Relaxed structures: Au4Li

Biaxial strain was applied to Au4Li in the (0001) plane. Positive strain is tensile. Indices refer to the conventional cell of the ordered crystal (R-3m). On the cubic axes of the simpler crystal in which Li and Au aren't told apart, (0001) is of the type {111}. The atoms and the rest of the lattice relaxed, so that the only stress is the imposed one.

Au4Li (R-3m), -0.5% biaxial strain in the (0001) plane, relaxed in PBE (VASP):
{"group": "R-3m", "cell": {"a": 2.872, "c": 35.883}, "sites": [["Au", "6c", 0, 0, 0.1067], ["Au", "6c", 0, 0, 0.2986], ["Li", "3b", 0, 0, 0.5]]}

Au4Li (R-3m), -1% biaxial strain in the (0001) plane, relaxed in PBE (VASP):
{"group": "R-3m", "cell": {"a": 2.858, "c": 36.191}, "sites": [["Au", "6c", 0, 0, 0.1071], ["Au", "6c", 0, 0, 0.2984], ["Li", "3b", 0, 0, 0.5]]}

Au4Li (R-3m), -1.5% biaxial strain in the (0001) plane, relaxed in PBE (VASP):
{"group": "R-3m", "cell": {"a": 2.843, "c": 36.469}, "sites": [["Au", "6c", 0, 0, 0.1075], ["Au", "6c", 0, 0, 0.2982], ["Li", "3b", 0, 0, 0.5]]}

Au4Li (R-3m), -1.5% biaxial strain in the (0001) plane, other dimensions held, relaxed in PBE (VASP):
{"group": "R-3m", "cell": {"a": 2.843, "c": 35.623}, "sites": [["Au", "6c", 0, 0, 0.1072], ["Au", "6c", 0, 0, 0.2983], ["Li", "3b", 0, 0, 0.5]]}
